Relaxed structures: NbSn2Te3SSe2

In NbSn2Te3SSe2, every Sn atom was replaced by Zr or Hf. Each began in the structure of NbSn2Te3SSe2, and the atoms and the lattice relaxed within its symmetry.

NbSn2Te3SSe2 (Cm), relaxed in optPBE-vdW (VASP):
{"group": "Cm", "cell": {"a": 15.049, "b": 3.856, "c": 9.82, "beta": 105.28}, "sites": [["Nb", "2a", 0.0269, 0, 0.4839], ["S", "2a", 0.13, 0.5, 0.5238], ["Se", "2a", 0.0228, 0, 0.7571], ["Se", "2a", 0.4732, 0.5, 0.2212], ["Sn", "2a", 0.1591, 0.5, 0.8389], ["Sn", "2a", 0.3245, 0, 0.1771], ["Te", "2a", 0.1697, 0.5, 0.1422], ["Te", "2a", 0.3151, 0, 0.8651], ["Te", "2a", 0.3788, 0, 0.4908]]}

NbSn2Te3SSe2 (Cm), relaxed in HSE06+D3(BJ) (our DFT code):
{"group": "Cm", "cell": {"a": 13.886, "b": 3.807, "c": 9.331, "beta": 103.73}, "sites": [["Nb", "2a", 0.0263, 0, 0.4866], ["S", "2a", 0.1381, 0.5, 0.5248], ["Se", "2a", 0.0235, 0, 0.7654], ["Se", "2a", 0.4712, 0.5, 0.2171], ["Sn", "2a", 0.1658, 0.5, 0.8318], ["Sn", "2a", 0.3185, 0, 0.1773], ["Te", "2a", 0.1627, 0.5, 0.139], ["Te", "2a", 0.3233, 0, 0.8653], ["Te", "2a", 0.3707, 0, 0.4926]]}

NbSn2Te3SSe2 (Cm), relaxed in optB88-vdW (SIESTA):
{"group": "Cm", "cell": {"a": 14.503, "b": 3.883, "c": 9.557, "beta": 101.87}, "sites": [["Nb", "2a", 0.0225, 0, 0.4897], ["S", "2a", 0.127, 0.5, 0.513], ["Se", "2a", 0.0219, 0, 0.7673], ["Se", "2a", 0.4773, 0.5, 0.2224], ["Sn", "2a", 0.1654, 0.5, 0.8303], ["Sn", "2a", 0.3231, 0, 0.1773], ["Te", "2a", 0.1647, 0.5, 0.1426], ["Te", "2a", 0.3303, 0, 0.8616], ["Te", "2a", 0.3676, 0, 0.4959]]}

NbZr2Te3SSe2 (Cm), relaxed in rVV10 (our DFT code) (doubtful: two programs disagree under rVV10):
{"group": "Cm", "cell": {"a": 14.475, "b": 3.784, "c": 9.497, "beta": 109.52}, "sites": [["Nb", "2a", 0.4956, 0.5, 0.4942], ["S", "2a", 0.3755, 0, 0.4708], ["Se", "2a", 0.0181, 0, 0.7852], ["Se", "2a", 0.4726, 0.5, 0.2046], ["Te", "2a", 0.1499, 0.5, 0.5172], ["Te", "2a", 0.1749, 0.5, 0.1454], ["Te", "2a", 0.3188, 0, 0.8659], ["Zr", "2a", 0.1569, 0.5, 0.8288], ["Zr", "2a", 0.3375, 0, 0.188]]}

NbZr2Te3SSe2 (Cm), relaxed in optPBE-vdW (VASP):
{"group": "Cm", "cell": {"a": 14.738, "b": 3.772, "c": 9.587, "beta": 110.82}, "sites": [["Nb", "2a", 0.4957, 0.5, 0.494], ["S", "2a", 0.3779, 0, 0.4691], ["Se", "2a", 0.0203, 0, 0.7829], ["Se", "2a", 0.4706, 0.5, 0.2066], ["Te", "2a", 0.1472, 0.5, 0.519], ["Te", "2a", 0.1771, 0.5, 0.1437], ["Te", "2a", 0.3167, 0, 0.8683], ["Zr", "2a", 0.1572, 0.5, 0.8289], ["Zr", "2a", 0.3373, 0, 0.1876]]}

NbZr2Te3SSe2 (Cm), relaxed in HSE06+D3(BJ) (our DFT code):
{"group": "Cm", "cell": {"a": 13.866, "b": 3.651, "c": 9.045, "beta": 108.45}, "sites": [["Nb", "2a", 0.0037, 0, 0.5049], ["S", "2a", 0.1278, 0.5, 0.5241], ["Se", "2a", 0.0236, 0, 0.8], ["Se", "2a", 0.4856, 0.5, 0.2094], ["Te", "2a", 0.1792, 0.5, 0.1412], ["Te", "2a", 0.3269, 0, 0.8489], ["Te", "2a", 0.3479, 0, 0.4875], ["Zr", "2a", 0.1621, 0.5, 0.8137], ["Zr", "2a", 0.3432, 0, 0.1704]]}

NbZr2Te3SSe2 (Cm), relaxed in optB88-vdW (SIESTA):
{"group": "Cm", "cell": {"a": 14.444, "b": 3.769, "c": 9.48, "beta": 109.85}, "sites": [["Nb", "2a", 0.4951, 0.5, 0.4944], ["S", "2a", 0.3752, 0, 0.4698], ["Se", "2a", 0.0186, 0, 0.7845], ["Se", "2a", 0.4726, 0.5, 0.2052], ["Te", "2a", 0.1495, 0.5, 0.5182], ["Te", "2a", 0.1756, 0.5, 0.1447], ["Te", "2a", 0.3186, 0, 0.8665], ["Zr", "2a", 0.1572, 0.5, 0.8294], ["Zr", "2a", 0.3377, 0, 0.1874]]}

NbHf2Te3SSe2 (Cm), relaxed in rVV10 (our DFT code) (doubtful: two programs disagree under rVV10):
{"group": "Cm", "cell": {"a": 14.455, "b": 3.776, "c": 9.487, "beta": 109.57}, "sites": [["Hf", "2a", 0.1565, 0.5, 0.8283], ["Hf", "2a", 0.3381, 0, 0.1891], ["Nb", "2a", 0.4961, 0.5, 0.4944], ["S", "2a", 0.3745, 0, 0.4684], ["Se", "2a", 0.0192, 0, 0.7862], ["Se", "2a", 0.4714, 0.5, 0.2035], ["Te", "2a", 0.1505, 0.5, 0.5186], ["Te", "2a", 0.1766, 0.5, 0.1443], ["Te", "2a", 0.317, 0, 0.8672]]}

NbHf2Te3SSe2 (Cm), relaxed in optPBE-vdW (VASP):
{"group": "Cm", "cell": {"a": 14.719, "b": 3.762, "c": 9.593, "beta": 110.98}, "sites": [["Hf", "2a", 0.1568, 0.5, 0.8285], ["Hf", "2a", 0.338, 0, 0.1886], ["Nb", "2a", 0.4961, 0.5, 0.4941], ["S", "2a", 0.3766, 0, 0.466], ["Se", "2a", 0.0214, 0, 0.7836], ["Se", "2a", 0.4694, 0.5, 0.206], ["Te", "2a", 0.1479, 0.5, 0.5212], ["Te", "2a", 0.1789, 0.5, 0.1421], ["Te", "2a", 0.3149, 0, 0.8699]]}

NbHf2Te3SSe2 (Cm), relaxed in HSE06+D3(BJ) (our DFT code):
{"group": "Cm", "cell": {"a": 13.876, "b": 3.653, "c": 9.068, "beta": 108.64}, "sites": [["Hf", "2a", 0.162, 0.5, 0.8129], ["Hf", "2a", 0.3434, 0, 0.1706], ["Nb", "2a", 0.0032, 0, 0.5049], ["S", "2a", 0.1279, 0.5, 0.5264], ["Se", "2a", 0.0249, 0, 0.8002], ["Se", "2a", 0.4846, 0.5, 0.2094], ["Te", "2a", 0.1807, 0.5, 0.1393], ["Te", "2a", 0.3257, 0, 0.8503], ["Te", "2a", 0.3475, 0, 0.4858]]}

NbHf2Te3SSe2 (Cm), relaxed in optB88-vdW (SIESTA):
{"group": "Cm", "cell": {"a": 14.395, "b": 3.758, "c": 9.484, "beta": 109.92}, "sites": [["Hf", "2a", 0.1569, 0.5, 0.8287], ["Hf", "2a", 0.3383, 0, 0.1891], ["Nb", "2a", 0.4957, 0.5, 0.4947], ["S", "2a", 0.3735, 0, 0.4666], ["Se", "2a", 0.02, 0, 0.7851], ["Se", "2a", 0.471, 0.5, 0.2044], ["Te", "2a", 0.1506, 0.5, 0.5203], ["Te", "2a", 0.177, 0.5, 0.1424], ["Te", "2a", 0.317, 0, 0.8687]]}
